Relaxed structures: InAl3O6

In InAl3O6, one Al atom in 12 (site 1 of 3) was replaced by Si or Zr. All runs used one cell of 40 atoms, in which the atoms and the lattice relaxed.

Si substituting for Al (site 1 of 3) in InAl3O6 (R3), 1 in 12, relaxed in PBE (Quantum ESPRESSO):
{"group": "R3", "cell": {"a": 10.026, "c": 13.494}, "sites": [["Al", "3a", 0, 0, 0.3471], ["Al", "3a", 0, 0, 0.8595], ["Al", "9b", 0.1644, 0.3346, 0.1888], ["Al", "9b", 0.1662, 0.8322, 0.9835], ["Al", "9b", 0.1666, 0.3352, 0.6793], ["In", "3a", 0, 0, 0.1321], ["In", "9b", 0.0002, 0.5003, 0.1276], ["O", "9b", 0.0005, 0.8377, 0.5933], ["O", "9b", 0.0037, 0.344, 0.256], ["O", "9b", 0.0084, 0.8434, 0.2572], ["O", "9b", 0.0105, 0.7044, 0.0828], ["O", "9b", 0.0112, 0.2045, 0.083], ["O", "9b", 0.0253, 0.1503, 0.7457], ["O", "9b", 0.1711, 0.6776, 0.589], ["O", "9b", 0.1787, 0.0392, 0.4162], ["Si", "3a", 0, 0, 0.654]]}

Zr substituting for Al (site 1 of 3) in InAl3O6 (R3), 1 in 12, spin-polarized, relaxed in PBE (Quantum ESPRESSO):
{"group": "R3", "cell": {"a": 10.159, "c": 13.465}, "sites": [["Al", "3a", 0, 0, 0.3482], ["Al", "3a", 0, 0, 0.8584], ["Al", "9b", 0.0083, 0.5036, 0.854], ["Al", "9b", 0.1665, 0.3348, 0.983], ["Al", "9b", 0.1697, 0.8267, 0.6809], ["In", "3a", 0, 0, 0.1311], ["In", "9b", 0.1689, 0.8301, 0.4598], ["O", "9b", 0.0033, 0.8449, 0.2576], ["O", "9b", 0.0035, 0.3259, 0.5913], ["O", "9b", 0.0043, 0.8091, 0.5889], ["O", "9b", 0.0124, 0.2034, 0.0837], ["O", "9b", 0.0146, 0.7078, 0.0827], ["O", "9b", 0.0355, 0.1609, 0.7503], ["O", "9b", 0.168, 0.1589, 0.9241], ["O", "9b", 0.1766, 0.0358, 0.4202], ["Zr", "3a", 0, 0, 0.632]]}
